Monoclinic Ti2MoS4Se2 from first principles

This crystal was derived from Sn2PtS4Se2 (Cm; itself made from SnS2 by substitution) by replacing Sn by Ti, then replacing Pt by Mo.

Method
We optimised the atoms and lattice with plane-wave r2SCAN+D3(BJ) in VASP, keeping the symmetry.

Computing times, on virtual CPUs of a shared Intel Xeon server
Method | k-points | One run
r2SCAN+D3(BJ) (VASP) | 10×6×10 | not given
HSE06+D3(BJ) (VASP) | 5×3×5 | not given
PBEsol+DMFT (w2dynamics) | 10×6×10 | 15 min on 16 CPUs
One run is the wall time to compute the 9-atom cell from scratch, at fixed geometry with those k-points, plus any analysis of its bands, orbitals and charges, which differs between methods. DMFT's k-points and times are for primitive cells, which can have fewer atoms, and one run covers its bands and all the iterations of its loop.

A machine-learned potential finds that this structure, once disturbed, distorts and gains at least 11 meV per atom. The formation energy's elemental references include the S8 molecule. The density of states is a broadened average over interpolated bands, and can be 20% or more from the value at the Fermi level itself.

Structure
The crystal is monoclinic (Cm). Its primitive cell in POSCAR format:
Ti2MoS4Se2
1.0
0 3.3513 0
-0.0089 0 5.8946
8.767 -1.6756 -0.008
S Se Ti Mo
4 2 2 1
Direct
0.4451 0.2468 0.8901
0.8891 0.7438 0.7783
0.2219 0.7594 0.4438
0.5538 0.7458 0.1076
0.7787 0.2607 0.5574
0.1101 0.2711 0.2201
0.339 0.9906 0.678
0.6635 0.9871 0.327
0.9989 0.9946 0.9977

Properties
Method | Formation energy (eV/atom) | Volume per atom (Å³) | Density of states at E_F (states/eV per atom)
r2SCAN+D3(BJ) | −1.187 | 19.24 | 0.51

It has no band gap in r2SCAN+D3(BJ), and the states at the Fermi level are mainly Mo d and Ti d. Dynamical mean-field theory (PBEsol+DMFT in w2dynamics; U = 3.2 eV and J = 0.53 eV on Mo d; U = 3.7 eV and J = 0.57 eV on Ti d; a static U of 3 eV on S p and 3 eV on Se p) describes the paramagnet at 600 K. Such results depend on U and J, and some true Mott insulators stay metals. The paramagnet is a Fermi liquid. It has a mass enhancement of 1.2 and no large unscreened d moment.